Relaxed structures: NbPd2Al

In NbPd2Al, every Pd atom was replaced by Ni or Pt. Each began in the structure of NbPd2Al, and the atoms and the lattice relaxed within its symmetry.

NbPd2Al (P4/mmm), relaxed in AM05 (VASP):
{"group": "P4/mmm", "cell": {"a": 2.843, "c": 7.315}, "sites": [["Al", "1d", 0.5, 0.5, 0.5], ["Nb", "1c", 0.5, 0.5, 0], ["Pd", "2g", 0, 0, 0.2787]]}

NbPd2Al (P4/mmm), relaxed in MS-B86bl (VASP):
{"group": "P4/mmm", "cell": {"a": 2.863, "c": 7.335}, "sites": [["Al", "1d", 0.5, 0.5, 0.5], ["Nb", "1c", 0.5, 0.5, 0], ["Pd", "2g", 0, 0, 0.2799]]}

NbPd2Al (P4/mmm), relaxed in r2SCAN+rVV10 (our DFT code):
{"group": "P4/mmm", "cell": {"a": 2.854, "c": 7.338}, "sites": [["Al", "1d", 0.5, 0.5, 0.5], ["Nb", "1c", 0.5, 0.5, 0], ["Pd", "2g", 0, 0, 0.2814]]}

NbPd2Al (P4/mmm), relaxed in HSE06 (our DFT code):
{"group": "P4/mmm", "cell": {"a": 2.872, "c": 7.281}, "sites": [["Al", "1d", 0.5, 0.5, 0.5], ["Nb", "1c", 0.5, 0.5, 0], ["Pd", "2g", 0, 0, 0.2821]]}

NbPd2Al (P4/mmm), relaxed in LDA (SIESTA):
{"group": "P4/mmm", "cell": {"a": 2.832, "c": 7.229}, "sites": [["Al", "1d", 0.5, 0.5, 0.5], ["Nb", "1c", 0.5, 0.5, 0], ["Pd", "2g", 0, 0, 0.2797]]}

NbNi2Al (P4/mmm), relaxed in AM05 (VASP):
{"group": "P4/mmm", "cell": {"a": 2.76, "c": 6.656}, "sites": [["Al", "1d", 0.5, 0.5, 0.5], ["Nb", "1c", 0.5, 0.5, 0], ["Ni", "2g", 0, 0, 0.2787]]}

NbNi2Al (P4/mmm), relaxed in MS-B86bl (VASP):
{"group": "P4/mmm", "cell": {"a": 2.778, "c": 6.677}, "sites": [["Al", "1d", 0.5, 0.5, 0.5], ["Nb", "1c", 0.5, 0.5, 0], ["Ni", "2g", 0, 0, 0.2788]]}

NbNi2Al (P4/mmm), relaxed in HSE06 (our DFT code):
{"group": "P4/mmm", "cell": {"a": 2.766, "c": 6.682}, "sites": [["Al", "1d", 0.5, 0.5, 0.5], ["Nb", "1c", 0.5, 0.5, 0], ["Ni", "2g", 0, 0, 0.2825]]}

NbPt2Al (P4/mmm), relaxed in r2SCAN (our DFT code):
{"group": "P4/mmm", "cell": {"a": 2.874, "c": 7.374}, "sites": [["Al", "1d", 0.5, 0.5, 0.5], ["Nb", "1c", 0.5, 0.5, 0], ["Pt", "2g", 0, 0, 0.2784]]}

NbPt2Al (P4/mmm), relaxed in PBEsol (our DFT code):
{"group": "P4/mmm", "cell": {"a": 2.851, "c": 7.39}, "sites": [["Al", "1d", 0.5, 0.5, 0.5], ["Nb", "1c", 0.5, 0.5, 0], ["Pt", "2g", 0, 0, 0.2748]]}

NbPt2Al (P4/mmm), relaxed in AM05 (VASP):
{"group": "P4/mmm", "cell": {"a": 2.843, "c": 7.391}, "sites": [["Al", "1d", 0.5, 0.5, 0.5], ["Nb", "1c", 0.5, 0.5, 0], ["Pt", "2g", 0, 0, 0.2741]]}

NbPt2Al (P4/mmm), relaxed in MS-B86bl (VASP):
{"group": "P4/mmm", "cell": {"a": 2.851, "c": 7.426}, "sites": [["Al", "1d", 0.5, 0.5, 0.5], ["Nb", "1c", 0.5, 0.5, 0], ["Pt", "2g", 0, 0, 0.2747]]}

NbPt2Al (P4/mmm), relaxed in r2SCAN+rVV10 (our DFT code):
{"group": "P4/mmm", "cell": {"a": 2.862, "c": 7.372}, "sites": [["Al", "1d", 0.5, 0.5, 0.5], ["Nb", "1c", 0.5, 0.5, 0], ["Pt", "2g", 0, 0, 0.278]]}

NbPt2Al (P4/mmm), relaxed in HSE06 (our DFT code):
{"group": "P4/mmm", "cell": {"a": 2.845, "c": 7.447}, "sites": [["Al", "1d", 0.5, 0.5, 0.5], ["Nb", "1c", 0.5, 0.5, 0], ["Pt", "2g", 0, 0, 0.2791]]}

NbPt2Al (P4/mmm), relaxed in LDA (SIESTA):
{"group": "P4/mmm", "cell": {"a": 2.85, "c": 7.267}, "sites": [["Al", "1d", 0.5, 0.5, 0.5], ["Nb", "1c", 0.5, 0.5, 0], ["Pt", "2g", 0, 0, 0.2763]]}

NbNi2Al (P4/mmm), held on the lattice of NbPd2Al, relaxed in PBEsol (our DFT code):
{"group": "P4/mmm", "cell": {"a": 2.848, "c": 7.318}, "sites": [["Al", "1d", 0.5, 0.5, 0.5], ["Nb", "1c", 0.5, 0.5, 0], ["Ni", "2g", 0, 0, 0.2734]]}

NbNi2Al (P4/mmm), held on the lattice of NbPd2Al, relaxed in AM05 (VASP):
{"group": "P4/mmm", "cell": {"a": 2.843, "c": 7.314}, "sites": [["Al", "1d", 0.5, 0.5, 0.5], ["Nb", "1c", 0.5, 0.5, 0], ["Ni", "2g", 0, 0, 0.2728]]}

NbNi2Al (P4/mmm), held on the lattice of NbPd2Al, relaxed in MS-B86bl (VASP):
{"group": "P4/mmm", "cell": {"a": 2.864, "c": 7.334}, "sites": [["Al", "1d", 0.5, 0.5, 0.5], ["Nb", "1c", 0.5, 0.5, 0], ["Ni", "2g", 0, 0, 0.2738]]}

NbNi2Al (P4/mmm), held on the lattice of NbPd2Al, relaxed in r2SCAN+rVV10 (our DFT code):
{"group": "P4/mmm", "cell": {"a": 2.855, "c": 7.337}, "sites": [["Al", "1d", 0.5, 0.5, 0.5], ["Nb", "1c", 0.5, 0.5, 0], ["Ni", "2g", 0, 0, 0.2768]]}

NbNi2Al (P4/mmm), held on the lattice of NbPd2Al, relaxed in HSE06 (our DFT code):
{"group": "P4/mmm", "cell": {"a": 2.87, "c": 7.288}, "sites": [["Al", "1d", 0.5, 0.5, 0.5], ["Nb", "1c", 0.5, 0.5, 0], ["Ni", "2g", 0, 0, 0.2788]]}

NbNi2Al (P4/mmm), held on the lattice of NbPd2Al, relaxed in LDA (SIESTA):
{"group": "P4/mmm", "cell": {"a": 2.832, "c": 7.228}, "sites": [["Al", "1d", 0.5, 0.5, 0.5], ["Nb", "1c", 0.5, 0.5, 0], ["Ni", "2g", 0, 0, 0.277]]}
